Computed properties of Cs2Sc2S3Se (P3m1)

Cs2Sc2S3Se was derived from Cs2La2S3Se (P3m1) by replacing La by Sc.

Our DFT code relaxed the cell in HSE06, with our DFT code's soft PAW datasets, plane waves to 420 eV, Gaussian smearing of 0.02 eV. A copy was also relaxed with r2SCAN (our DFT code) and the machine-learned potential PET-MAD-S 1.6.

Computing times, on virtual CPUs of a shared AMD EPYC server
Method | k-points | One run
HSE06 (our DFT code) | 7×7×2 | 67 s on 2 CPUs
r2SCAN (our DFT code) | 7×7×2 | 34 s on 1 CPU
LAK (VASP) | 7×7×2 | not given
B1WC (VASP) | 4×4×1 | not given
HSE06+BSE (VASP) | 7×7×2 | not given
PET-MAD-S 1.6 | n/a | under 1 s on 1 CPU
One run is the wall time to compute the 8-atom cell from scratch, at fixed geometry with those k-points, plus any analysis of its bands, orbitals and charges, which differs between methods. Semilocal runs correct the energies, forces and stresses of B1WC (VASP) for a coarse k-mesh, and a single run's time leaves them out. The time of a method with +BSE in its name includes its semilocal bands and screening, but not the run whose gap it borrows.

The formation energy's elemental references include the S8 molecule.

data_Cs2Sc2S3Se
_symmetry_space_group_name_H-M 'P3m1'
_symmetry_Int_Tables_number 156
_cell_length_a 3.918
_cell_length_b 3.918
_cell_length_c 16.004
_cell_angle_alpha 90
_cell_angle_beta 90
_cell_angle_gamma 120
loop_
_atom_site_label
_atom_site_fract_x
_atom_site_fract_y
_atom_site_fract_z
S1 0 0 0.3294
S2 0.3333 0.6667 0.1594
S3 0.3333 0.6667 0.8369
Se1 0 0 0.6579
Cs1 0 0 0.9983
Cs2 0.3333 0.6667 0.4907
Sc1 0.6667 0.3333 0.2444
Sc2 0.6667 0.3333 0.7526

At 0 K, HSE06 finds no imaginary vibration at the zone centre.

Band gap (eV): HSE06 gives 2.24, r2SCAN gives 1.67
Formation energy (eV/atom): HSE06 gives −1.863, r2SCAN gives −1.958, PET-MAD-S 1.6 gives −1.969
Volume per atom (Å³): HSE06 gives 26.59, r2SCAN gives 26.68, PET-MAD-S 1.6 gives 26.69
Bulk modulus (GPa): PET-MAD-S 1.6 gives 47
Harmonic-mean electron mass (m_e): r2SCAN gives 0.592
Harmonic-mean hole mass (m_e): r2SCAN gives 0.56

In HSE06 the gap is indirect. Excitons were added by the Bethe-Salpeter equation (HSE06+BSE, in VASP), on r2SCAN bands moved rigidly to the gap of HSE06. In tests, such excitons' binding energies lay 10 to 90% above those of published calculations. The ions are held still. In a polar crystal their screening weakens the real binding, at times severalfold if it is well under 1 eV. The equation's k-mesh and limited bands can put its refractive index 5% off, or 10% near the absorption edge. HSE06's gap is often 1 to 3 eV too narrow in a wide-gap crystal, and about 1 eV in a thin film, which puts the excitons too low by as much, and an index up to 15% too high. In HSE06+BSE, the lowest direct exciton's binding energy is 0.41 eV and the mean refractive index at 589 nm is 2.81. The binding energy counts from the smallest direct gap, and that exciton is dark or weak.